Relaxed structures: Mo2TaNbO8

Biaxial strain was applied to Mo2TaNbO8 in the (001) plane. Positive strain is tensile. Indices refer to the conventional cell of the ordered crystal (Cmm2). On the tetragonal axes of the simpler crystal in which Nb and Ta aren't told apart, (001) is of the type {001}. The atoms and the rest of the lattice relaxed, so that the only stress is the imposed one.

Mo2TaNbO8 (Cmm2), -1.5% biaxial strain in the (001) plane, relaxed in LDA (VASP):
{"group": "Cmm2", "cell": {"a": 6.771, "b": 6.784, "c": 5.76}, "sites": [["Mo", "2a", 0, 0, 0.4055], ["Mo", "2b", 0, 0.5, 0.5988], ["Nb", "2a", 0, 0, 0.8641], ["O", "4d", 0.2028, 0, 0.1344], ["O", "4d", 0.2199, 0, 0.6359], ["O", "4e", 0, 0.2812, 0.3613], ["O", "4e", 0, 0.2984, 0.8679], ["Ta", "2b", 0, 0.5, 0.1325]]}

Mo2TaNbO8 (Cmm2), -3% biaxial strain in the (001) plane, relaxed in LDA (VASP):
{"group": "Cmm2", "cell": {"a": 6.668, "b": 6.681, "c": 5.857}, "sites": [["Mo", "2a", 0, 0, 0.4029], ["Mo", "2b", 0, 0.5, 0.624], ["Nb", "2a", 0, 0, 0.8603], ["O", "4d", 0.2014, 0, 0.1239], ["O", "4d", 0.2186, 0, 0.6121], ["O", "4e", 0, 0.2857, 0.3686], ["O", "4e", 0, 0.298, 0.879], ["Ta", "2b", 0, 0.5, 0.1455]]}

Mo2TaNbO8 (Cmm2), -4.5% biaxial strain in the (001) plane, relaxed in LDA (VASP):
{"group": "Cmm2", "cell": {"a": 6.565, "b": 6.577, "c": 5.984}, "sites": [["Mo", "2a", 0, 0, 0.363], ["Mo", "2b", 0, 0.5, 0.6041], ["Nb", "2b", 0, 0.5, 0.1487], ["O", "4d", 0.1979, 0.5, 0.8803], ["O", "4d", 0.2177, 0.5, 0.3954], ["O", "4e", 0, 0.2036, 0.1117], ["O", "4e", 0, 0.2064, 0.6265], ["Ta", "2a", 0, 0, 0.8564]]}

Mo2TaNbO8 (Cmm2), -4.5% biaxial strain in the (001) plane, other dimensions held, relaxed in LDA (VASP):
{"group": "Cmm2", "cell": {"a": 6.565, "b": 6.577, "c": 5.624}, "sites": [["Mo", "2a", 0, 0, 0.4115], ["Mo", "2b", 0, 0.5, 0.5861], ["Nb", "2b", 0, 0.5, 0.1239], ["O", "4d", 0.2029, 0.5, 0.8572], ["O", "4d", 0.2213, 0.5, 0.3535], ["O", "4e", 0, 0.2028, 0.1417], ["O", "4e", 0, 0.221, 0.6476], ["Ta", "2a", 0, 0, 0.8786]]}
